Computed properties of Al3PAs2 (P3m1)

This crystal was derived from In3PAs2 (P3m1; itself made from InAs by substitution) by replacing In by Al.

How was it computed?
Structure relaxed by PBE in the program VASP. Also run on that structure: the hybrid PBE0 (our DFT code). Relaxed separately: the machine-learned potential PET-MAD-S 1.6.

Computing times, on virtual CPUs of a shared Intel Xeon (Granite Rapids) server
Method | k-points | One run
PBE (VASP) | 7×7×3 | not given
r2SCAN+rVV10 (our DFT code) | 7×7×3 | 21 s on 1 CPU
PBE0 (our DFT code) | 4×4×2 | 41 s on 1 CPU
PET-MAD-S 1.6 | n/a | under 1 s on 1 CPU
One run is the wall time to compute the 6-atom cell from scratch, at fixed geometry with those k-points, plus any analysis of its bands, orbitals and charges, which differs between methods.

The formation energy's elemental references include orthorhombic P.

Where are the atoms?
{"space_group": "P3m1 (No. 156)", "abc_angstrom": [3.999, 3.999, 9.797], "angles": [90, 90, 120], "sites": [["P", "1a", 0, 0, 0.9994], ["As", "1c", 0.6667, 0.3333, 0.6703], ["As", "1b", 0.3333, 0.6667, 0.3304], ["Al", "1c", 0.6667, 0.3333, 0.9234], ["Al", "1b", 0.3333, 0.6667, 0.5833], ["Al", "1a", 0, 0, 0.2431]]}

What does the calculation predict?
Property | Method and value
Band gap (eV) | PBE gives 1.42, PBE0 gives 2.75
Formation energy (eV/atom) | PBE gives −0.527, PET-MAD-S 1.6 gives −0.649
Volume per atom (Å³) | PBE gives 22.61, PET-MAD-S 1.6 gives 22.10
Mean static permittivity | PBE gives 11.2
Bulk modulus (GPa) | PBE gives 72, PET-MAD-S 1.6 gives 71

In PBE the gap is indirect; the valence edge is mainly As p.

What is known of its stability?
At 0 K, PBE finds no imaginary vibration at the zone centre.